Relaxed structures: InAs

In InAs, one In atom in 16 was replaced by Ni, Mo or Ag. All runs used one cell of 32 atoms, in which the atoms and the lattice relaxed.

InAs (Fm-3m), relaxed in r2SCAN+rVV10:
{"group": "Fm-3m", "cell": {"a": 5.658}, "sites": [["As", "4b", 0, 0, 0.5], ["In", "4a", 0, 0, 0]]}

Ni substituting for In in InAs (Fm-3m), 1 in 16, relaxed in r2SCAN:
{"group": "Im-3m", "cell": {"a": 11.312}, "sites": [["As", "8c", 0.25, 0.25, 0.25], ["As", "12d", 0, 0.25, 0.5], ["As", "12e", 0, 0, 0.2155], ["In", "6b", 0, 0, 0.5], ["In", "24h", 0, 0.2488, 0.2488], ["Ni", "2a", 0, 0, 0]]}

Ni substituting for In in InAs (Fm-3m), 1 in 16, relaxed in PBEsol:
{"group": "Im-3m", "cell": {"a": 11.256}, "sites": [["As", "8c", 0.25, 0.25, 0.25], ["As", "12d", 0, 0.25, 0.5], ["As", "12e", 0, 0, 0.2124], ["In", "6b", 0, 0, 0.5], ["In", "24h", 0, 0.2493, 0.2493], ["Ni", "2a", 0, 0, 0]]}

Ni substituting for In in InAs (Fm-3m), 1 in 16, relaxed in r2SCAN+rVV10:
{"group": "Im-3m", "cell": {"a": 11.256}, "sites": [["As", "8c", 0.25, 0.25, 0.25], ["As", "12d", 0, 0.25, 0.5], ["As", "12e", 0, 0, 0.2167], ["In", "6b", 0, 0, 0.5], ["In", "24h", 0, 0.2488, 0.2488], ["Ni", "2a", 0, 0, 0]]}

Ni substituting for In in InAs (Fm-3m), 1 in 16, relaxed in HSE06:
{"group": "Im-3m", "cell": {"a": 11.299}, "sites": [["As", "8c", 0.25, 0.25, 0.25], ["As", "12d", 0, 0.25, 0.5], ["As", "12e", 0, 0, 0.2135], ["In", "6b", 0, 0, 0.5], ["In", "24h", 0, 0.2487, 0.2487], ["Ni", "2a", 0, 0, 0]]}

Mo substituting for In in InAs (Fm-3m), 1 in 16, relaxed in r2SCAN:
{"group": "R3m", "cell": {"a": 16.125, "c": 9.756}, "sites": [["As", "3a", 0, 0, 0.482], ["As", "9b", 0.0832, 0.1665, 0.147], ["As", "9b", 0.1383, 0.0692, 0.8639], ["As", "9b", 0.1699, 0.3398, 0.8326], ["As", "18c", 0.0874, 0.4198, 0.1732], ["In", "9b", 0.0041, 0.502, 0.002], ["In", "9b", 0.081, 0.1619, 0.6701], ["In", "9b", 0.1652, 0.0826, 0.3267], ["In", "18c", 0.0815, 0.4132, 0.6559], ["Mo", "3a", 0, 0, 0.0607]]}

Mo substituting for In in InAs (Fm-3m), 1 in 16, relaxed in PBEsol:
{"group": "R3m", "cell": {"a": 16.087, "c": 9.591}, "sites": [["As", "3a", 0, 0, 0.5125], ["As", "9b", 0.0059, 0.503, 0.5087], ["As", "9b", 0.0664, 0.1328, 0.1221], ["As", "9b", 0.1719, 0.0859, 0.8542], ["As", "18c", 0.0036, 0.2467, 0.4946], ["In", "9b", 0.0814, 0.1629, 0.6801], ["In", "9b", 0.1608, 0.0804, 0.3271], ["In", "9b", 0.1685, 0.3371, 0.3249], ["In", "18c", 0.0785, 0.411, 0.6798], ["Mo", "3a", 0, 0, 0.9214]]}

Mo substituting for In in InAs (Fm-3m), 1 in 16, relaxed in r2SCAN+rVV10:
{"group": "R3m", "cell": {"a": 16.053, "c": 9.692}, "sites": [["As", "3a", 0, 0, 0.5166], ["As", "9b", 0.0058, 0.5029, 0.5022], ["As", "9b", 0.0696, 0.1392, 0.1357], ["As", "9b", 0.1675, 0.0837, 0.8522], ["As", "18c", 0.0014, 0.247, 0.4946], ["In", "9b", 0.0825, 0.165, 0.6745], ["In", "9b", 0.1618, 0.0809, 0.3298], ["In", "9b", 0.1678, 0.3355, 0.3293], ["In", "18c", 0.0011, 0.2538, 0.0105], ["Mo", "3a", 0, 0, 0.9379]]}

Mo substituting for In in InAs (Fm-3m), 1 in 16, relaxed in HSE06:
{"group": "R3m", "cell": {"a": 16.132, "c": 9.715}, "sites": [["As", "3a", 0, 0, 0.5222], ["As", "9b", 0.0086, 0.5043, 0.5], ["As", "9b", 0.0672, 0.1345, 0.1288], ["As", "9b", 0.1685, 0.0842, 0.857], ["As", "18c", 0.0022, 0.2455, 0.4889], ["In", "9b", 0.0819, 0.1638, 0.677], ["In", "9b", 0.1604, 0.0802, 0.3272], ["In", "9b", 0.1708, 0.3415, 0.3295], ["In", "18c", 0.0023, 0.2543, 0.0144], ["Mo", "3a", 0, 0, 0.9313]]}

Ag substituting for In in InAs (Fm-3m), 1 in 16, relaxed in r2SCAN:
32
Lattice="5.7042 5.6623 -5.6621 5.7042 5.6623 5.6621 5.704 -5.6621 -5.6621" pbc="T T T"
As 11.398 -0.004 -8.686
In 8.574 -0.001 -8.507
In 8.526 -2.845 -5.665
As 8.554 -0.001 -5.665
As 11.409 2.708 -5.664
In 8.525 2.839 -5.664
As 8.769 5.658 -5.664
As 5.705 0.002 -2.955
In 5.696 -2.832 -2.833
As 8.545 -2.837 -2.839
In 8.574 -0.001 -2.822
In 5.696 2.829 -2.833
As 8.551 2.834 -2.837
In 11.4 2.831 -2.834
As 14.25 2.825 -2.828
In 8.525 5.661 -2.844
As 11.409 5.665 -2.712
As 11.398 -0.004 -2.643
In 5.695 -0.003 -0.002
As 8.327 -0.003 -0.002
Ag 11.403 -0.001 -0.002
As 11.398 2.641 -0.002
In 8.574 2.816 -0.002
As 5.704 2.95 -0.002
In 5.701 5.66 -0.002
As 8.554 5.66 -0.002
In 11.405 5.654 -0.002
In 8.575 8.502 -0.002
As 11.398 8.684 -0.002
In 5.696 2.829 2.828
As 8.551 2.834 2.832
In 8.525 5.661 2.84

Ag substituting for In in InAs (Fm-3m), 1 in 16, relaxed in PBEsol:
32
Lattice="5.6545 5.6313 -5.6312 5.6545 5.6313 5.6312 5.6554 -5.6321 -5.6312" pbc="T T T"
As 11.306 -0.003 -8.634
In 8.5 -0.003 -8.455
As 14.131 2.814 -8.445
In 8.456 -2.825 -5.634
As 8.474 -0.006 -5.634
In 11.303 -0.001 -5.634
As 11.302 2.739 -5.634
In 8.455 2.819 -5.634
As 5.647 -0.001 -2.893
In 5.65 -2.815 -2.816
In 8.5 -0.003 -2.812
In 5.65 2.811 -2.814
As 8.477 2.811 -2.819
In 11.304 2.817 -2.82
As 14.131 2.814 -2.823
In 8.454 5.629 -2.824
As 14.132 8.442 -2.817
As 11.302 5.63 -2.743
As 11.306 -0.003 -2.634
As 2.931 0 -0.002
In 5.648 -0.002 -0.002
As 8.365 -0.001 -0.002
Ag 11.302 -0.004 -0.002
As 11.306 2.628 -0.002
In 8.5 2.807 -0.002
As 5.647 2.89 -0.002
As 8.474 5.625 -0.002
In 11.303 5.631 -0.002
In 8.499 8.45 -0.002
As 11.305 8.629 -0.002
In 5.65 2.811 2.81
In 8.454 5.629 2.819

Ag substituting for In in InAs (Fm-3m), 1 in 16, relaxed in r2SCAN+rVV10:
32
Lattice="5.6673 5.6369 -5.637 5.6673 5.6369 5.637 5.6676 -5.6372 -5.637" pbc="T T T"
As 11.327 -0.004 -8.626
In 8.517 -0.003 -8.468
In 8.474 -2.832 -5.639
As 8.494 -0.001 -5.639
In 11.328 -0.002 -5.639
As 11.332 2.716 -5.639
In 8.472 2.826 -5.639
As 5.664 -0.001 -2.921
In 5.663 -2.82 -2.82
As 8.496 -2.823 -2.823
In 8.517 -0.003 -2.81
In 5.663 2.816 -2.82
As 8.497 2.818 -2.822
In 11.33 2.817 -2.822
As 14.163 2.814 -2.819
In 8.472 5.635 -2.831
As 11.327 -0.004 -2.653
As 11.331 5.636 -2.72
As 3.01 -0.003 -0.002
In 5.659 -0.002 -0.002
As 8.308 -0.002 -0.002
Ag 11.328 -0.001 -0.002
As 11.328 2.65 -0.002
In 8.517 2.806 -0.002
As 5.664 2.917 -0.002
As 8.494 5.636 -0.002
In 11.328 5.631 -0.002
In 8.518 8.464 -0.002
As 11.327 8.624 -0.002
In 5.663 2.816 2.816
As 8.497 2.818 2.818
In 8.472 5.635 2.826
